Relaxed structures: Ni2In3

In Ni2In3, one In atom in 18 (11-fold site) was replaced by Ti or Fe. All runs used one cell of 30 atoms, in which the atoms and the lattice relaxed.

Ti substituting for In (11-fold site) in Ni2In3 (P-3m1), 1 in 18, relaxed in r2SCAN:
{"group": "P31m", "cell": {"a": 7.576, "c": 10.553}, "sites": [["In", "1a", 0, 0, 0.1731], ["In", "2b", "1/3", "2/3", 0.1771], ["In", "2b", "1/3", "2/3", 0.679], ["In", "3c", 0, 0.3238, 0.8223], ["In", "3c", 0, 0.3321, 0.3245], ["In", "3c", 0, 0.6622, 0.5042], ["In", "3c", 0, 0.6659, 0.9975], ["Ni", "1a", 0, 0, 0.4316], ["Ni", "1a", 0, 0, 0.9181], ["Ni", "2b", "1/3", "2/3", 0.4305], ["Ni", "2b", "1/3", "2/3", 0.9292], ["Ni", "3c", 0, 0.3155, 0.5744], ["Ni", "3c", 0, 0.3338, 0.0711], ["Ti", "1a", 0, 0, 0.6638]]}

Ti substituting for In (11-fold site) in Ni2In3 (P-3m1), 1 in 18, relaxed in PBEsol:
{"group": "P31m", "cell": {"a": 7.534, "c": 10.502}, "sites": [["In", "1a", 0, 0, 0.1736], ["In", "2b", "1/3", "2/3", 0.1774], ["In", "2b", "1/3", "2/3", 0.6794], ["In", "3c", 0, 0.3233, 0.8217], ["In", "3c", 0, 0.3322, 0.3242], ["In", "3c", 0, 0.6623, 0.5046], ["In", "3c", 0, 0.666, 0.9974], ["Ni", "1a", 0, 0, 0.432], ["Ni", "1a", 0, 0, 0.9188], ["Ni", "2b", "1/3", "2/3", 0.4306], ["Ni", "2b", "1/3", "2/3", 0.9295], ["Ni", "3c", 0, 0.3163, 0.5739], ["Ni", "3c", 0, 0.3339, 0.0708], ["Ti", "1a", 0, 0, 0.6641]]}

Ti substituting for In (11-fold site) in Ni2In3 (P-3m1), 1 in 18, relaxed in HSE06:
{"group": "P31m", "cell": {"a": 7.576, "c": 10.557}, "sites": [["In", "1a", 0, 0, 0.1722], ["In", "2b", "1/3", "2/3", 0.1765], ["In", "2b", "1/3", "2/3", 0.6785], ["In", "3c", 0, 0.3237, 0.8229], ["In", "3c", 0, 0.3316, 0.3253], ["In", "3c", 0, 0.6617, 0.5038], ["In", "3c", 0, 0.6659, 0.9971], ["Ni", "1a", 0, 0, 0.432], ["Ni", "1a", 0, 0, 0.9176], ["Ni", "2b", "1/3", "2/3", 0.4299], ["Ni", "2b", "1/3", "2/3", 0.9286], ["Ni", "3c", 0, 0.3139, 0.5752], ["Ni", "3c", 0, 0.3336, 0.072], ["Ti", "1a", 0, 0, 0.6623]]}

Fe substituting for In (11-fold site) in Ni2In3 (P-3m1), 1 in 18, spin-polarized, relaxed in r2SCAN:
{"group": "P31m", "cell": {"a": 7.568, "c": 10.504}, "sites": [["Fe", "1a", 0, 0, 0.6641], ["In", "1a", 0, 0, 0.1752], ["In", "2b", "1/3", "2/3", 0.177], ["In", "2b", "1/3", "2/3", 0.6796], ["In", "3c", 0, 0.3168, 0.8191], ["In", "3c", 0, 0.3327, 0.3243], ["In", "3c", 0, 0.664, 0.9975], ["In", "3c", 0, 0.6656, 0.5077], ["Ni", "1a", 0, 0, 0.4331], ["Ni", "1a", 0, 0, 0.9235], ["Ni", "2b", "1/3", "2/3", 0.4309], ["Ni", "2b", "1/3", "2/3", 0.9288], ["Ni", "3c", 0, 0.3217, 0.5724], ["Ni", "3c", 0, 0.3321, 0.0695]]}

Fe substituting for In (11-fold site) in Ni2In3 (P-3m1), 1 in 18, spin-polarized, relaxed in PBEsol:
{"group": "P31m", "cell": {"a": 7.526, "c": 10.447}, "sites": [["Fe", "1a", 0, 0, 0.6642], ["In", "1a", 0, 0, 0.1763], ["In", "2b", "1/3", "2/3", 0.1772], ["In", "2b", "1/3", "2/3", 0.6803], ["In", "3c", 0, 0.3127, 0.8174], ["In", "3c", 0, 0.3331, 0.3239], ["In", "3c", 0, 0.6633, 0.9972], ["In", "3c", 0, 0.6664, 0.5096], ["Ni", "1a", 0, 0, 0.4336], ["Ni", "1a", 0, 0, 0.9262], ["Ni", "2b", "1/3", "2/3", 0.4313], ["Ni", "2b", "1/3", "2/3", 0.9288], ["Ni", "3c", 0, 0.3232, 0.5713], ["Ni", "3c", 0, 0.3318, 0.0687]]}

Fe substituting for In (11-fold site) in Ni2In3 (P-3m1), 1 in 18, spin-polarized, relaxed in HSE06:
{"group": "P31m", "cell": {"a": 7.582, "c": 10.507}, "sites": [["Fe", "1a", 0, 0, 0.6643], ["In", "1a", 0, 0, 0.1755], ["In", "2b", "1/3", "2/3", 0.1764], ["In", "2b", "1/3", "2/3", 0.6786], ["In", "3c", 0, 0.3198, 0.8206], ["In", "3c", 0, 0.3335, 0.3248], ["In", "3c", 0, 0.6646, 0.9976], ["In", "3c", 0, 0.669, 0.5062], ["Ni", "1a", 0, 0, 0.4298], ["Ni", "1a", 0, 0, 0.926], ["Ni", "2b", "1/3", "2/3", 0.4305], ["Ni", "2b", "1/3", "2/3", 0.9287], ["Ni", "3c", 0, 0.3291, 0.5724], ["Ni", "3c", 0, 0.3325, 0.0703]]}
